Relaxed structures: GaVTe4

In GaVTe4, every V atom was replaced by Nb, Ta or Bi. Each began in the structure of GaVTe4, and the atoms and the lattice relaxed within its symmetry.

GaNbTe4 (P2/m), relaxed in PBE+D3(BJ):
{"group": "P2/m", "cell": {"a": 6.447, "b": 3.453, "c": 7.288, "beta": 94.41}, "sites": [["Ga", "1a", 0, 0, 0], ["Nb", "1f", 0, 0.5, 0.5], ["Te", "2m", 0.2715, 0, 0.34], ["Te", "2n", 0.2667, 0.5, 0.8238]]}

GaTaTe4 (P2/m), held on the lattice of GaVTe4, relaxed in PBE+D3(BJ):
{"group": "P2/m", "cell": {"a": 6.339, "b": 3.351, "c": 7.272, "beta": 96.41}, "sites": [["Ga", "1a", 0, 0, 0], ["Ta", "1f", 0, 0.5, 0.5], ["Te", "2m", 0.2745, 0, 0.3422], ["Te", "2n", 0.2755, 0.5, 0.827]]}
